Crystal record: CeTiO2S (P4/mmm)

This crystal was derived from LaTiO2S (P4/mmm; itself made from LaTiO3 by substitution) by replacing La by Pr, then replacing Pr by Ce.

How was it computed?
We optimised the atoms and lattice with plane-wave PBE in VASP, keeping the symmetry. For comparison we relaxed it with the machine-learned potential MACE-MPA-0.

Computing times, on virtual CPUs of a shared server
Method | k-points | One run
PBE (VASP) | 10×10×8 | 3.2 min on 2 CPUs
MACE-MPA-0 | n/a | under 1 s on 1 CPU
One run is the wall time to compute the 5-atom cell from scratch, at fixed geometry with those k-points, plus any analysis of its bands, orbitals and charges, which differs between methods.

A machine-learned potential finds that this structure, once disturbed, distorts and gains at least 209 meV per atom. The formation energy's elemental references include the S8 molecule. PBE: The 4f electrons are frozen in the core as in Lu3+, so there are no 4f levels or moments; without U the 4f levels lie too near the Fermi level. Bulk CeTiO2S was computed with parallel spins. At its relaxed geometry under PBE, the lower of two antiparallel starts ends within 15 meV per magnetic atom, so the true order is left open.

Where are the atoms?
data_CeTiO2S
_symmetry_space_group_name_H-M 'P4/mmm'
_symmetry_Int_Tables_number 123
_cell_length_a 3.966
_cell_length_b 3.966
_cell_length_c 4.79
_cell_angle_alpha 90
_cell_angle_beta 90
_cell_angle_gamma 90
loop_
_atom_site_label
_atom_site_fract_x
_atom_site_fract_y
_atom_site_fract_z
O1 0 0.5 0.5
S1 0.5 0.5 0
Ti1 0.5 0.5 0.5
Ce1 0 0 0

What is known of its stability?
At 0 K, MACE-MPA-0 finds it unstable, with imaginary vibration at the zone centre (down to 157i cm⁻¹).

What does the calculation predict?
Formation energy (eV/atom): PBE gives −2.446, MACE-MPA-0 gives −2.577
Spin moment per atom (μB): PBE gives 0.24
Volume per atom (Å³): PBE gives 15.06, MACE-MPA-0 gives 14.76
Bulk modulus (GPa): MACE-MPA-0 gives 155

It has no band gap in PBE, and the states at the Fermi level are mainly Ce f.